Relaxed structures: IrBr3

In IrBr3, every Ir atom was replaced by Co, Y, Ru or Bi. Each began in the structure of IrBr3, and the atoms and the lattice relaxed within its symmetry.

CoBr3 (C2/m), relaxed in rVV10:
{"group": "C2/m", "cell": {"a": 6.187, "b": 10.712, "c": 6.247, "beta": 107.64}, "sites": [["Br", "4i", 0.2162, 0, 0.2334], ["Br", "8j", 0.2471, 0.323, 0.2302], ["Co", "4g", 0, 0.1667, 0]]}

YBr3 (C2/m), relaxed in r2SCAN+rVV10:
{"group": "C2/m", "cell": {"a": 7.08, "b": 12.235, "c": 6.78, "beta": 110.28}, "sites": [["Br", "4i", 0.2305, 0, 0.2536], ["Br", "8j", 0.2438, 0.1741, 0.7525], ["Y", "4g", 0, 0.1664, 0]]}

YBr3 (C2/m), relaxed in rVV10:
{"group": "C2/m", "cell": {"a": 7.108, "b": 12.271, "c": 6.747, "beta": 110.63}, "sites": [["Br", "4i", 0.2357, 0, 0.2591], ["Br", "8j", 0.2439, 0.1721, 0.7487], ["Y", "4g", 0, 0.1664, 0]]}

RuBr3 (C2/m), spin-polarized, relaxed in r2SCAN+rVV10:
{"group": "C2/m", "cell": {"a": 6.313, "b": 10.761, "c": 6.438, "beta": 109.0}, "sites": [["Br", "4i", 0.2317, 0, 0.2496], ["Br", "8j", 0.2467, 0.3261, 0.2305], ["Ru", "4g", 0, 0.1615, 0]]}

RuBr3 (C2/m), spin-polarized, relaxed in rVV10:
{"group": "C2/m", "cell": {"a": 6.367, "b": 11.018, "c": 6.361, "beta": 108.78}, "sites": [["Br", "4i", 0.2326, 0, 0.2434], ["Br", "8j", 0.2498, 0.3273, 0.2407], ["Ru", "4g", 0, 0.1665, 0]]}

BiBr3 (C2/m), relaxed in r2SCAN+rVV10:
{"group": "C2/m", "cell": {"a": 7.135, "b": 12.344, "c": 6.825, "beta": 110.19}, "sites": [["Bi", "4g", 0, 0.1664, 0], ["Br", "4i", 0.2427, 0, 0.2625], ["Br", "8j", 0.2465, 0.1695, 0.7442]]}

BiBr3 (C2/m), relaxed in rVV10:
{"group": "C2/m", "cell": {"a": 7.191, "b": 12.45, "c": 6.785, "beta": 110.48}, "sites": [["Bi", "4g", 0, 0.1664, 0], ["Br", "4i", 0.2498, 0, 0.2693], ["Br", "8j", 0.2473, 0.1669, 0.7383]]}

CoBr3 (C2/m), held on the lattice of IrBr3, relaxed in r2SCAN+rVV10:
{"group": "C2/m", "cell": {"a": 6.35, "b": 11.003, "c": 6.318, "beta": 108.43}, "sites": [["Br", "4i", 0.2043, 0, 0.2238], ["Br", "8j", 0.2484, 0.1823, 0.7787], ["Co", "4g", 0, 0.1667, 0]]}

CoBr3 (C2/m), held on the lattice of IrBr3, relaxed in rVV10:
{"group": "C2/m", "cell": {"a": 6.462, "b": 11.202, "c": 6.293, "beta": 108.64}, "sites": [["Br", "4i", 0.2055, 0, 0.2285], ["Br", "8j", 0.2485, 0.1819, 0.7747], ["Co", "4g", 0, 0.1667, 0]]}
